Relaxed structures: SiGe

Biaxial strain was applied to SiGe in the (001) plane. Positive strain is tensile. Indices refer to the conventional cell of the ordered crystal (Imm2). On the tetragonal axes of the simpler crystal in which Si and Ge aren't told apart, (001) is of the type {100}. The atoms and the rest of the lattice relaxed, so that the only stress is the imposed one.

SiGe (Imm2), relaxed in LDA (GPAW):
{"group": "Imm2", "cell": {"a": 3.898, "b": 6.732, "c": 6.747}, "sites": [["Ge", "4d", 0, 0.1833, 0.1786], ["Si", "4d", 0, 0.1749, 0.8214]]}

SiGe (Imm2), relaxed in HSE06 (VASP):
{"group": "Imm2", "cell": {"a": 3.918, "b": 6.782, "c": 6.788}, "sites": [["Ge", "4d", 0, 0.3167, 0.1785], ["Si", "4d", 0, 0.3254, 0.8215]]}

SiGe (Imm2), -0.8% biaxial strain in the (001) plane, relaxed in r2SCAN (VASP):
{"group": "Imm2", "cell": {"a": 3.887, "b": 6.723, "c": 6.822}, "sites": [["Ge", "4d", 0, 0.3159, 0.1775], ["Si", "4d", 0, 0.3245, 0.8225]]}

SiGe (Imm2), -0.8% biaxial strain in the (001) plane, relaxed in PBEsol (Quantum ESPRESSO):
{"group": "Imm2", "cell": {"a": 3.885, "b": 6.717, "c": 6.821}, "sites": [["Ge", "4d", 0, 0.1841, 0.1774], ["Si", "4d", 0, 0.1756, 0.8226]]}

SiGe (Imm2), -0.8% biaxial strain in the (001) plane, relaxed in LDA (GPAW):
{"group": "Imm2", "cell": {"a": 3.867, "b": 6.679, "c": 6.788}, "sites": [["Ge", "4d", 0, 0.184, 0.1774], ["Si", "4d", 0, 0.1757, 0.8226]]}

SiGe (Imm2), -0.8% biaxial strain in the (001) plane, relaxed in HSE06 (VASP):
{"group": "Imm2", "cell": {"a": 3.887, "b": 6.728, "c": 6.824}, "sites": [["Ge", "4d", 0, 0.1839, 0.1775], ["Si", "4d", 0, 0.1753, 0.8225]]}

SiGe (Imm2), -1.6% biaxial strain in the (001) plane, relaxed in r2SCAN (VASP):
{"group": "Imm2", "cell": {"a": 3.856, "b": 6.669, "c": 6.859}, "sites": [["Ge", "4d", 0, 0.1848, 0.1764], ["Si", "4d", 0, 0.1763, 0.8236]]}

SiGe (Imm2), -1.6% biaxial strain in the (001) plane, relaxed in PBEsol (Quantum ESPRESSO):
{"group": "Imm2", "cell": {"a": 3.854, "b": 6.663, "c": 6.862}, "sites": [["Ge", "4d", 0, 0.1849, 0.1762], ["Si", "4d", 0, 0.1764, 0.8238]]}

SiGe (Imm2), -1.6% biaxial strain in the (001) plane, relaxed in LDA (GPAW):
{"group": "Imm2", "cell": {"a": 3.836, "b": 6.625, "c": 6.831}, "sites": [["Ge", "4d", 0, 0.3152, 0.1762], ["Si", "4d", 0, 0.3235, 0.8238]]}

SiGe (Imm2), -1.6% biaxial strain in the (001) plane, relaxed in HSE06 (VASP):
{"group": "Imm2", "cell": {"a": 3.855, "b": 6.673, "c": 6.862}, "sites": [["Ge", "4d", 0, 0.3153, 0.1764], ["Si", "4d", 0, 0.3239, 0.8236]]}

SiGe (Imm2), -2.4% biaxial strain in the (001) plane, relaxed in r2SCAN (VASP):
{"group": "Imm2", "cell": {"a": 3.824, "b": 6.615, "c": 6.898}, "sites": [["Ge", "4d", 0, 0.3145, 0.1753], ["Si", "4d", 0, 0.3229, 0.8247]]}

SiGe (Imm2), -2.4% biaxial strain in the (001) plane, relaxed in PBEsol (Quantum ESPRESSO):
{"group": "Imm2", "cell": {"a": 3.822, "b": 6.609, "c": 6.904}, "sites": [["Ge", "4d", 0, 0.1857, 0.175], ["Si", "4d", 0, 0.1772, 0.825]]}

SiGe (Imm2), -2.4% biaxial strain in the (001) plane, relaxed in LDA (GPAW):
{"group": "Imm2", "cell": {"a": 3.805, "b": 6.571, "c": 6.875}, "sites": [["Ge", "4d", 0, 0.1856, 0.175], ["Si", "4d", 0, 0.1773, 0.825]]}

SiGe (Imm2), -2.4% biaxial strain in the (001) plane, relaxed in HSE06 (VASP):
{"group": "Imm2", "cell": {"a": 3.824, "b": 6.619, "c": 6.902}, "sites": [["Ge", "4d", 0, 0.3146, 0.1752], ["Si", "4d", 0, 0.3231, 0.8248]]}

SiGe (Imm2), -2.4% biaxial strain in the (001) plane, other dimensions held, relaxed in r2SCAN (VASP):
{"group": "Imm2", "cell": {"a": 3.824, "b": 6.615, "c": 6.785}, "sites": [["Ge", "4d", 0, 0.1848, 0.1767], ["Si", "4d", 0, 0.1764, 0.8233]]}

SiGe (Imm2), -2.4% biaxial strain in the (001) plane, other dimensions held, relaxed in PBEsol (Quantum ESPRESSO):
{"group": "Imm2", "cell": {"a": 3.822, "b": 6.609, "c": 6.781}, "sites": [["Ge", "4d", 0, 0.1849, 0.1765], ["Si", "4d", 0, 0.1765, 0.8235]]}

SiGe (Imm2), -2.4% biaxial strain in the (001) plane, other dimensions held, relaxed in LDA (GPAW):
{"group": "Imm2", "cell": {"a": 3.805, "b": 6.571, "c": 6.747}, "sites": [["Ge", "4d", 0, 0.1847, 0.1766], ["Si", "4d", 0, 0.1765, 0.8234]]}

SiGe (Imm2), -2.4% biaxial strain in the (001) plane, other dimensions held, relaxed in HSE06 (VASP):
{"group": "Imm2", "cell": {"a": 3.824, "b": 6.619, "c": 6.788}, "sites": [["Ge", "4d", 0, 0.3153, 0.1766], ["Si", "4d", 0, 0.3238, 0.8234]]}
